Relaxed structures: Cu3SbS4

In Cu3SbS4, one Sb atom in 4 was replaced by Ti or Bi. All runs used one cell of 32 atoms, in which the atoms and the lattice relaxed.

Ti substituting for Sb in Cu3SbS4 (Pmn21), 1 in 4, relaxed in r2SCAN:
32
Lattice="0 6.5088 -6.2601 0 -6.4998 -6.2506 -7.5003 -0.0045 6.2554" pbc="T T T"
S 0 -1.05 -10.179
Ti 0 1.111 -9.391
S -1.782 -2.228 -7.094
S 0 1.096 -7.085
S -3.752 1.197 -7.093
S 0 -5.422 -6.947
Cu 0 -1.046 -6.259
Cu -1.869 -4.333 -6.211
Sb -3.75 -1.077 -6.247
Cu -1.843 2.145 -6.247
Cu 0 5.403 -6.202
S 0 -1.175 -3.982
S -1.964 2.236 -3.969
S -1.879 -4.332 -3.93
S -5.621 2.172 -3.935
S -3.739 -1.092 -3.815
S -3.762 5.413 -3.82
Cu -3.722 -5.417 -3.102
Cu -1.863 -2.197 -3.112
Cu -5.639 -2.126 -3.115
Cu -3.778 1.088 -3.106
Sb 0 1.094 -3.13
Cu -5.637 4.308 -3.117
Cu -1.861 4.378 -3.12
S -5.718 -2.232 -0.839
S -1.784 -2.238 -0.835
S -3.748 1.193 -0.838
S -5.717 4.267 -0.84
Cu -5.631 -4.338 0.044
Sb -3.751 -1.081 0.008
Cu -5.657 2.14 0.008
S -5.536 2.232 2.287

Ti substituting for Sb in Cu3SbS4 (Pmn21), 1 in 4, relaxed in PBEsol:
32
Lattice="0 6.447 -6.21 0 -6.4372 -6.1996 -7.4406 -0.0049 6.2048" pbc="T T T"
S 0 -1.051 -10.1
Ti 0 1.103 -9.314
S -1.74 -2.22 -7.049
S 0 1.082 -7.013
S -3.721 1.223 -7.047
S 0 -5.376 -6.853
Cu -1.856 -4.293 -6.164
Sb -3.719 -1.063 -6.197
Cu 0 -1.037 -6.208
Cu -1.83 2.121 -6.194
Cu 0 5.349 -6.154
S 0 -1.194 -3.963
S -1.876 -4.287 -3.904
S -5.565 2.155 -3.909
S -1.972 2.23 -3.949
S -3.734 5.363 -3.753
S -3.706 -1.079 -3.748
Cu -3.699 -5.364 -3.079
Cu -1.845 -2.173 -3.086
Cu -5.593 -2.106 -3.091
Cu -3.741 1.078 -3.084
Sb 0 1.083 -3.101
Cu -5.596 4.269 -3.091
Cu -1.847 4.336 -3.097
S -5.701 -2.225 -0.844
S -1.743 -2.232 -0.838
S -3.719 1.219 -0.843
S -5.698 4.21 -0.843
Cu -5.585 -4.298 0.041
Sb -3.722 -1.068 0.008
Cu -5.61 2.116 0.01
S -5.468 2.225 2.256

Bi substituting for Sb in Cu3SbS4 (Pmn21), 1 in 4, relaxed in r2SCAN:
32
Lattice="0 6.5399 -6.3003 0 -6.5525 -6.3134 -7.5459 0.0063 6.3069" pbc="T T T"
S 0 -1.196 -10.453
Bi 0 1.072 -9.226
S 0 -5.474 -7.261
S -1.775 -2.213 -7.189
S -3.728 1.195 -7.18
Cu -1.84 -4.4 -6.45
Cu 0 5.474 -6.424
Sb -3.76 -1.088 -6.302
Cu 0 -1.201 -6.176
S 0 1.085 -6.15
Cu -1.956 2.236 -6.173
S -1.964 -4.336 -4.165
S -5.582 2.211 -4.158
S -5.432 -4.225 -3.881
S 0 -1.378 -3.878
S -2.114 2.322 -3.874
S -3.761 -1.071 -3.839
S -3.785 5.475 -3.833
Sb 0 1.084 -3.502
Cu -1.948 -2.285 -3.162
Cu -5.689 -2.085 -3.17
Cu -5.598 4.261 -3.155
Cu -1.856 4.461 -3.163
Cu -3.672 -5.45 -3.144
Cu -3.874 1.096 -3.138
S -1.828 -2.278 -0.88
S -5.771 -2.207 -0.882
S -3.818 1.201 -0.874
S -5.718 4.268 -0.874
Cu -5.706 -4.394 -0.143
Sb -3.786 -1.081 0.005
Cu -5.59 2.243 0.134

Bi substituting for Sb in Cu3SbS4 (Pmn21), 1 in 4, relaxed in PBEsol:
32
Lattice="0 6.4805 -6.2438 0 -6.4906 -6.2543 -7.493 0.0051 6.2491" pbc="T T T"
S 0 -1.202 -10.356
Bi 0 1.065 -9.116
S 0 -5.425 -7.157
S -1.739 -2.211 -7.136
S -3.708 1.218 -7.119
Cu -1.833 -4.358 -6.387
Cu 0 5.417 -6.361
Sb -3.736 -1.08 -6.24
Cu 0 -1.19 -6.131
S 0 1.07 -6.117
Cu -1.939 2.21 -6.129
S -1.964 -4.285 -4.128
S -5.529 2.201 -4.123
S -5.375 -4.175 -3.867
S 0 -1.387 -3.864
S -2.118 2.31 -3.862
S -3.736 -1.057 -3.758
S -3.757 5.429 -3.753
Sb 0 1.076 -3.453
Cu -3.648 -5.395 -3.113
Cu -1.933 -2.253 -3.134
Cu -5.648 -2.066 -3.142
Cu -3.845 1.09 -3.107
Cu -5.56 4.232 -3.129
Cu -1.845 4.42 -3.137
S -1.78 -2.268 -0.883
S -5.754 -2.206 -0.887
S -3.785 1.223 -0.87
S -5.713 4.218 -0.878
Cu -5.66 -4.353 -0.138
Sb -3.756 -1.075 0.009
Cu -5.554 2.215 0.12
